Relaxed structures: InGa2P3

Superlattices of InGa2P3 and AlGa2P3 were built with (0001) interfaces. Each has n planes of In and then n of Al, and n was varied. Indices refer to the conventional cell of the ordered crystal (P3m1). On the cubic axes of the simpler crystal in which Ga and In aren't told apart, (0001) is of the type {111}. Each stands free: its atoms and lattice relaxed, so the two kinds of layer share one in-plane lattice. The two pure crystals are given unstrained, in the same structure.

AlInGa4P6 (P3m1), 1 + 1 superlattice, relaxed in PBEsol (VASP):
{"group": "P3m1", "cell": {"a": 3.898, "c": 19.152}, "sites": [["Al", "1a", 0, 0, 0.3333], ["Ga", "1b", "1/3", "2/3", 0.0069], ["Ga", "1b", "1/3", "2/3", 0.497], ["Ga", "1c", "2/3", "1/3", 0.1699], ["Ga", "1c", "2/3", "1/3", 0.6596], ["In", "1a", 0, 0, 0.8346], ["P", "1a", 0, 0, 0.4568], ["P", "1a", 0, 0, 0.9669], ["P", "1b", "1/3", "2/3", 0.1299], ["P", "1b", "1/3", "2/3", 0.6199], ["P", "1c", "2/3", "1/3", 0.2932], ["P", "1c", "2/3", "1/3", 0.7819]]}

AlInGa4P6 (P3m1), 2 + 2 superlattice, relaxed in PBEsol (VASP):
{"group": "P3m1", "cell": {"a": 3.898, "c": 38.297}, "sites": [["Al", "1a", 0, 0, 0.1692], ["Al", "1a", 0, 0, 0.4141], ["Ga", "1b", "1/3", "2/3", 0.006], ["Ga", "1b", "1/3", "2/3", 0.251], ["Ga", "1b", "1/3", "2/3", 0.496], ["Ga", "1b", "1/3", "2/3", 0.7509], ["Ga", "1c", "2/3", "1/3", 0.0875], ["Ga", "1c", "2/3", "1/3", 0.3324], ["Ga", "1c", "2/3", "1/3", 0.5773], ["Ga", "1c", "2/3", "1/3", 0.8323], ["In", "1a", 0, 0, 0.6648], ["In", "1a", 0, 0, 0.9198], ["P", "1a", 0, 0, 0.2309], ["P", "1a", 0, 0, 0.4759], ["P", "1a", 0, 0, 0.731], ["P", "1a", 0, 0, 0.986], ["P", "1b", "1/3", "2/3", 0.0675], ["P", "1b", "1/3", "2/3", 0.3125], ["P", "1b", "1/3", "2/3", 0.5574], ["P", "1b", "1/3", "2/3", 0.8125], ["P", "1c", "2/3", "1/3", 0.1491], ["P", "1c", "2/3", "1/3", 0.3941], ["P", "1c", "2/3", "1/3", 0.6384], ["P", "1c", "2/3", "1/3", 0.8935]]}
